Relaxed structures: Y2IrPd3

Hydrostatic pressure was applied to Y2IrPd3. The atoms and the lattice relaxed at each pressure.

Y2IrPd3 (R-3m), relaxed in r2SCAN+SOC:
{"group": "R-3m", "cell": {"a": 5.338, "c": 13.404}, "sites": [["Ir", "3a", 0, 0, 0], ["Pd", "9d", 0, 0.5, 0.5], ["Y", "6c", 0, 0, 0.3738]]}

Y2IrPd3 (R-3m), relaxed in HISS:
{"group": "R-3m", "cell": {"a": 5.323, "c": 13.435}, "sites": [["Ir", "3a", 0, 0, 0], ["Pd", "9d", 0, 0.5, 0.5], ["Y", "6c", 0, 0, 0.3739]]}

Y2IrPd3 (R-3m), at 4 GPa, relaxed in r2SCAN:
{"group": "R-3m", "cell": {"a": 5.288, "c": 13.312}, "sites": [["Ir", "3a", 0, 0, 0], ["Pd", "9d", 0, 0.5, 0.5], ["Y", "6c", 0, 0, 0.3741]]}

Y2IrPd3 (R-3m), at 4 GPa, relaxed in PBEsol:
{"group": "R-3m", "cell": {"a": 5.255, "c": 13.175}, "sites": [["Ir", "3a", 0, 0, 0], ["Pd", "9d", 0, 0.5, 0.5], ["Y", "6c", 0, 0, 0.3741]]}

Y2IrPd3 (R-3m), at 4 GPa, relaxed in r2SCAN+SOC:
{"group": "R-3m", "cell": {"a": 5.293, "c": 13.291}, "sites": [["Ir", "3a", 0, 0, 0], ["Pd", "9d", 0, 0.5, 0.5], ["Y", "6c", 0, 0, 0.3739]]}

Y2IrPd3 (R-3m), at 4 GPa, relaxed in HISS:
{"group": "R-3m", "cell": {"a": 5.278, "c": 13.32}, "sites": [["Ir", "3a", 0, 0, 0], ["Pd", "9d", 0, 0.5, 0.5], ["Y", "6c", 0, 0, 0.3741]]}

Y2IrPd3 (R-3m), at 4 GPa, relaxed in HSE06:
{"group": "R-3m", "cell": {"a": 5.286, "c": 13.302}, "sites": [["Ir", "3a", 0, 0, 0], ["Pd", "9d", 0, 0.5, 0.5], ["Y", "6c", 0, 0, 0.374]]}

Y2IrPd3 (R-3m), at 8 GPa, relaxed in r2SCAN:
{"group": "R-3m", "cell": {"a": 5.249, "c": 13.211}, "sites": [["Ir", "3a", 0, 0, 0], ["Pd", "9d", 0, 0.5, 0.5], ["Y", "6c", 0, 0, 0.3742]]}

Y2IrPd3 (R-3m), at 8 GPa, relaxed in PBEsol:
{"group": "R-3m", "cell": {"a": 5.217, "c": 13.083}, "sites": [["Ir", "3a", 0, 0, 0], ["Pd", "9d", 0, 0.5, 0.5], ["Y", "6c", 0, 0, 0.3741]]}

Y2IrPd3 (R-3m), at 8 GPa, relaxed in r2SCAN+SOC:
{"group": "R-3m", "cell": {"a": 5.254, "c": 13.191}, "sites": [["Ir", "3a", 0, 0, 0], ["Pd", "9d", 0, 0.5, 0.5], ["Y", "6c", 0, 0, 0.374]]}

Y2IrPd3 (R-3m), at 8 GPa, relaxed in HISS:
{"group": "R-3m", "cell": {"a": 5.239, "c": 13.218}, "sites": [["Ir", "3a", 0, 0, 0], ["Pd", "9d", 0, 0.5, 0.5], ["Y", "6c", 0, 0, 0.3741]]}

Y2IrPd3 (R-3m), at 8 GPa, relaxed in HSE06:
{"group": "R-3m", "cell": {"a": 5.245, "c": 13.2}, "sites": [["Ir", "3a", 0, 0, 0], ["Pd", "9d", 0, 0.5, 0.5], ["Y", "6c", 0, 0, 0.3741]]}

Y2IrPd3 (R-3m), at 12 GPa, relaxed in r2SCAN:
{"group": "R-3m", "cell": {"a": 5.214, "c": 13.12}, "sites": [["Ir", "3a", 0, 0, 0], ["Pd", "9d", 0, 0.5, 0.5], ["Y", "6c", 0, 0, 0.3742]]}

Y2IrPd3 (R-3m), at 12 GPa, relaxed in PBEsol:
{"group": "R-3m", "cell": {"a": 5.182, "c": 12.999}, "sites": [["Ir", "3a", 0, 0, 0], ["Pd", "9d", 0, 0.5, 0.5], ["Y", "6c", 0, 0, 0.3742]]}

Y2IrPd3 (R-3m), at 12 GPa, relaxed in r2SCAN+SOC:
{"group": "R-3m", "cell": {"a": 5.218, "c": 13.102}, "sites": [["Ir", "3a", 0, 0, 0], ["Pd", "9d", 0, 0.5, 0.5], ["Y", "6c", 0, 0, 0.374]]}

Y2IrPd3 (R-3m), at 12 GPa, relaxed in HISS:
{"group": "R-3m", "cell": {"a": 5.203, "c": 13.127}, "sites": [["Ir", "3a", 0, 0, 0], ["Pd", "9d", 0, 0.5, 0.5], ["Y", "6c", 0, 0, 0.3742]]}

Y2IrPd3 (R-3m), at 12 GPa, relaxed in HSE06:
{"group": "R-3m", "cell": {"a": 5.209, "c": 13.108}, "sites": [["Ir", "3a", 0, 0, 0], ["Pd", "9d", 0, 0.5, 0.5], ["Y", "6c", 0, 0, 0.3741]]}
